Relaxed structures: NaAuSe2

Films of NaAuSe2 with (010) faces were cut to different thicknesses. Each has the bulk's composition, and bare surfaces. The in-plane lattice was held at the bulk's, and all atoms relaxed.

NaAuSe2 (P21/c), relaxed in r2SCAN:
{"group": "P2_1/c", "cell": {"a": 7.007, "b": 8.466, "c": 6.78, "beta": 104.84}, "sites": [["Au", "4e", 0.2831, 0.6311, 0.9937], ["Na", "4e", 0.23, 0.1317, 0.0121], ["Se", "4e", 0.0855, 0.6696, 0.2529], ["Se", "4e", 0.4811, 0.0764, 0.7139]]}

NaAuSe2 (P21/c), relaxed in PBEsol:
{"group": "P2_1/c", "cell": {"a": 7.036, "b": 8.359, "c": 6.712, "beta": 105.62}, "sites": [["Au", "4e", 0.284, 0.6315, 0.9907], ["Na", "4e", 0.2291, 0.1334, 0.0148], ["Se", "4e", 0.0877, 0.6664, 0.2484], ["Se", "4e", 0.4817, 0.0778, 0.7155]]}

NaAuSe2 (P21/c), relaxed in HSE06:
{"group": "P2_1/c", "cell": {"a": 7.038, "b": 8.568, "c": 6.791, "beta": 104.63}, "sites": [["Au", "4e", 0.2872, 0.6321, 0.9951], ["Na", "4e", 0.2258, 0.1326, 0.0092], ["Se", "4e", 0.0927, 0.673, 0.2544], ["Se", "4e", 0.4834, 0.0706, 0.7138]]}

The (010) surface of NaAuSe2 (P21/c), 4.2 Å film, relaxed in r2SCAN:
8
Lattice="6.7805 0.0609 0 -1.8516 6.7568 0 0 0 15.7816" pbc="T T F"
Se 2.56 1.72 5.816
Se 4.78 2.516 6.648
Na 0.048 5.766 6.691
Au 1.224 2.91 7.447
Au 3.705 3.908 8.335
Na 4.881 1.051 9.09
Se 0.149 4.301 9.133
Se 2.369 5.097 9.966

The (010) surface of NaAuSe2 (P21/c), 4.2 Å film, relaxed in PBEsol:
8
Lattice="6.7114 -0.0005 0 -1.894 6.776 0 0 0 15.7816" pbc="T T F"
Se 2.607 1.751 5.85
Se 4.844 2.534 6.732
Na 0.034 5.838 6.717
Au 1.179 2.909 7.409
Au 3.638 3.866 8.373
Se -0.027 4.242 9.05
Na 4.783 0.938 9.065
Se 2.211 5.025 9.932

The (010) surface of NaAuSe2 (P21/c), 4.2 Å film, relaxed in HSE06:
8
Lattice="6.7893 0.0685 0 -1.8467 6.7921 0 0 0 15.7816" pbc="T T F"
Se 2.565 1.738 5.811
Se 4.748 2.511 6.66
Na 0.106 5.847 6.708
Au 1.222 2.928 7.437
Au 3.721 3.932 8.345
Na 4.837 1.014 9.073
Se 0.195 4.35 9.122
Se 2.377 5.123 9.97

The (010) surface of NaAuSe2 (P21/c), 8.4 Å film, relaxed in r2SCAN:
16
Lattice="6.7805 0.0609 0 -1.8516 6.7568 0 0 0 19.9606" pbc="T T F"
Na 2.002 5.098 6.934
Se 4.616 3.473 7.114
Se -0.613 6.723 7.114
Au -0.463 1.689 7.261
Na 2.927 1.72 8.817
Au -1.389 5.068 8.996
Se 0.716 3.689 9.152
Se 3.287 6.507 9.152
Se 4.107 3.72 10.809
Se -0.103 6.476 10.809
Au 2.002 5.098 10.964
Na -0.463 1.689 11.143
Au 2.927 1.72 12.7
Se 1.226 3.442 12.846
Se 2.777 6.754 12.846
Na -1.389 5.068 13.027

The (010) surface of NaAuSe2 (P21/c), 8.4 Å film, relaxed in PBEsol:
16
Lattice="6.7114 -0.0005 0 -1.894 6.776 0 0 0 19.9606" pbc="T T F"
Na 1.935 5.082 6.967
Se 4.577 3.439 7.123
Se -0.707 6.725 7.123
Au -0.474 1.694 7.36
Na 2.882 1.694 8.79
Au -1.42 5.082 9.005
Se 0.651 3.676 9.163
Se 3.219 6.488 9.163
Se 4.007 3.676 10.798
Se -0.137 6.488 10.798
Au 1.935 5.082 10.955
Na -0.474 1.694 11.171
Au 2.882 1.694 12.601
Se 1.222 3.439 12.837
Se 2.649 6.724 12.837
Na -1.42 5.082 12.993

The (010) surface of NaAuSe2 (P21/c), 8.4 Å film, relaxed in HSE06:
16
Lattice="6.7893 0.0685 0 -1.8467 6.7921 0 0 0 19.9606" pbc="T T F"
Na 2.01 5.128 6.947
Se 4.65 3.521 7.125
Se -0.631 6.736 7.125
Au -0.462 1.698 7.239
Na 2.933 1.732 8.759
Au -1.385 5.094 8.991
Se 0.718 3.747 9.187
Se 3.302 6.51 9.187
Se 4.112 3.781 10.774
Se -0.093 6.476 10.774
Au 2.01 5.128 10.969
Na -0.462 1.698 11.202
Au 2.933 1.732 12.722
Se 1.256 3.487 12.835
Se 2.764 6.77 12.835
Na -1.385 5.094 13.013

The (010) surface of NaAuSe2 (P21/c), 12.5 Å film, relaxed in r2SCAN:
24
Lattice="6.7805 0.0609 0 -1.8516 6.7568 0 0 0 24.1396" pbc="T T F"
Se 1.491 0.23 6.479
Na 2.195 5.385 6.725
Au -0.142 1.856 6.985
Se 4.596 3.329 7.247
Se 0.762 3.505 8.559
Na 3.031 1.492 8.916
Au -1.233 4.875 8.934
Se 3.411 6.207 9.28
Se -0.032 6.221 10.699
Na -0.327 1.621 10.925
Au 2.098 4.882 10.961
Se 3.932 3.278 11.381
Se 0.997 3.54 12.759
Au 2.831 1.936 13.179
Na 5.256 5.196 13.215
Se 4.961 0.597 13.44
Se 1.518 0.611 14.86
Au 6.162 1.943 15.205
Na 1.898 5.325 15.224
Se 4.167 3.312 15.581
Se 0.333 3.488 16.893
Au 5.071 4.962 17.155
Na 2.734 1.433 17.415
Se 3.438 6.588 17.66

The (010) surface of NaAuSe2 (P21/c), 12.5 Å film, relaxed in PBEsol:
24
Lattice="6.7114 -0.0005 0 -1.894 6.776 0 0 0 24.1396" pbc="T T F"
Na 2.226 5.492 6.736
Se 1.335 0.073 6.769
Au -0.192 1.83 7.168
Se 4.548 3.316 7.329
Se 0.804 3.618 8.574
Na 2.975 1.482 9.019
Au -1.218 4.949 8.986
Se 3.343 6.179 9.324
Se -0.081 6.223 10.836
Na -0.301 1.698 10.866
Au 2.03 4.874 10.998
Se 3.867 3.269 11.345
Se 0.95 3.507 12.794
Au 2.787 1.901 13.141
Se 4.898 0.552 13.304
Na 5.118 5.078 13.274
Se 1.475 0.596 14.816
Na 1.843 5.293 15.12
Au 6.036 1.827 15.154
Se 4.013 3.158 15.566
Se 0.269 3.459 16.81
Au 5.01 4.946 16.972
Na 2.592 1.284 17.403
Se 3.482 6.702 17.371

The (010) surface of NaAuSe2 (P21/c), 16.7 Å film, relaxed in r2SCAN:
32
Lattice="6.7805 0.0609 0 -1.8516 6.7568 0 0 0 28.3186" pbc="T T F"
Se 1.409 0.236 6.454
Na 2.115 5.398 6.704
Au -0.22 1.866 6.957
Se 4.521 3.345 7.217
Se 0.687 3.512 8.533
Na 2.967 1.521 8.895
Au -1.305 4.888 8.904
Se 3.339 6.218 9.256
Se -0.094 6.244 10.652
Na -0.411 1.625 10.909
Au 2.026 4.894 10.936
Se 3.867 3.305 11.384
Se 0.913 3.548 12.72
Au 2.754 1.956 13.157
Na 5.197 5.281 13.16
Se 4.884 0.643 13.459
Se 1.494 0.612 14.859
Au 6.145 1.987 15.161
Na 1.807 5.251 15.159
Se 4.303 3.578 15.599
Se 0.476 3.275 16.935
Na 2.979 1.656 17.41
Au 5.417 4.925 17.383
Se 3.296 6.274 17.667
Se -0.051 6.188 19.062
Na 6.358 1.551 19.424
Au 2.086 4.918 19.415
Se 4.077 3.542 19.785
Se 1.131 3.314 21.102
Au 3.171 1.897 21.361
Na -1.275 5.367 21.615
Se 4.799 0.267 21.865

The (010) surface of NaAuSe2 (P21/c), 16.7 Å film, relaxed in PBEsol:
32
Lattice="6.7114 -0.0005 0 -1.894 6.776 0 0 0 28.3186" pbc="T T F"
Se 1.245 0.067 6.747
Na 2.129 5.493 6.74
Au -0.277 1.824 7.145
Se 4.466 3.315 7.31
Se 0.719 3.595 8.563
Na 2.917 1.514 9.022
Au -1.296 4.935 8.972
Se 3.269 6.166 9.324
Se -0.127 6.237 10.775
Na -0.402 1.668 10.891
Au 1.958 4.857 10.992
Se 3.8 3.275 11.404
Se 0.854 3.505 12.772
Au 2.691 1.914 13.173
Na 5.072 5.234 13.203
Se 4.81 0.604 13.418
Se 1.455 0.605 14.9
Au 6.047 1.914 15.146
Na 1.716 5.234 15.115
Se 4.209 3.504 15.546
Se 0.444 3.275 16.915
Au 5.313 4.857 17.327
Na 2.954 1.668 17.427
Se 3.229 6.237 17.543
Se -0.087 6.166 18.994
Na 6.273 1.514 19.297
Au 2.06 4.935 19.347
Se 4.074 3.594 19.756
Se 1.11 3.316 21.008
Au 3.079 1.824 21.173
Se 4.601 0.067 21.572
Na -1.227 5.494 21.579

The (010) surface of NaAuSe2 (P21/c), 16.7 Å film, relaxed in HSE06:
32
Lattice="6.7893 0.0685 0 -1.8467 6.7921 0 0 0 28.3186" pbc="T T F"
Se 1.52 0.41 6.199
Na 2.096 5.498 6.616
Au -0.171 1.927 6.801
Se 4.545 3.33 7.172
Se 0.68 3.562 8.385
Na 2.944 1.488 8.797
Au -1.314 4.867 8.842
Se 3.342 6.192 9.218
Se -0.084 6.216 10.557
Na 6.345 1.634 10.873
Au 2.032 4.882 10.886
Se 3.866 3.33 11.408
Se 0.911 3.543 12.638
Na 5.211 5.33 13.149
Au 2.749 1.99 13.152
Se 4.87 0.687 13.492
Se 1.475 0.652 14.826
Au 6.143 2.024 15.166
Na 1.816 5.296 15.17
Se 4.306 3.577 15.68
Se 0.472 3.296 16.911
Na 2.95 1.6 17.445
Au 5.427 4.916 17.433
Se 3.311 6.25 17.762
Se -0.052 6.158 19.101
Na 6.339 1.522 19.522
Au 2.08 4.901 19.476
Se 4.075 3.597 19.934
Se 1.15 3.296 21.146
Au 3.223 1.961 21.517
Na -1.299 5.463 21.703
Se 4.914 0.444 22.12
